In2TaSbO8 (Cm)

In2TaSbO8 was modelled from Bi2TaSbO8 (Cm; itself made from LaTaO4 by substitution) by replacing Bi by In.

Method
PBEsol: plane-wave DFT (VASP), gave the structure
HSE06@PBE: hybrid DFT (GPAW), at the PBEsol geometry
SevenNet-0+D3(BJ): machine-learned potential, relaxed for itself

Computing times, on virtual CPUs of a shared server
Method | k-points | One run
PBEsol (VASP) | 7×7×5 | not given
mBJ (VASP) | 7×7×5 | not given
HSE06@PBE (GPAW) | 4×4×3 | 11 min on 8 CPUs
SevenNet-0+D3(BJ) | n/a | under 1 s on 1 CPU
One run is the wall time to compute the 12-atom cell from scratch, at fixed geometry with those k-points, plus any analysis of its bands, orbitals and charges, which differs between methods.

A machine-learned potential finds that this structure, once disturbed, distorts and gains at least 123 meV per atom.

Structure
The crystal is monoclinic (Cm). Its primitive cell in extended XYZ format, in Å:
12
Lattice="-0.0688 7.8223 1.8738 -0.0688 7.8223 -1.8738 -5.2575 0.0204 0" pbc="T T T"
O -4.096 1.702 0
O -1.708 13.973 0
O -0.269 8.123 0
O -2.866 7.559 0
O -2.365 4.689 0
O -5.06 11.005 0
O -4.896 5.277 0
O -2.318 10.423 0
Sb -1.215 6.461 0
Ta -3.845 9.136 0
In -0.86 3.131 0
In -3.573 12.514 0

Ta has 6 O at 1.86 to 2.23 Å; In has 7 O at 2.12 to 2.49 Å; Sb has 6 O at 1.91 to 2.11 Å.

Stability
At 0 K, SevenNet-0+D3(BJ) finds no imaginary vibration in a supercell of 24 atoms.

Properties
Property | Method and value
Band gap (eV) | PBEsol gives 1.44, HSE06@PBE gives 2.97
Formation energy (eV/atom) | PBEsol gives −1.878, SevenNet-0+D3(BJ) gives −1.887
Volume per atom (Å³) | PBEsol gives 12.84, SevenNet-0+D3(BJ) gives 13.01
Bulk modulus (GPa) | SevenNet-0+D3(BJ) gives 93
Harmonic-mean electron mass (m_e) | PBEsol gives 0.282

In PBEsol the gap is indirect; the valence edge is mainly O p; the conduction edge is mainly In s and O s.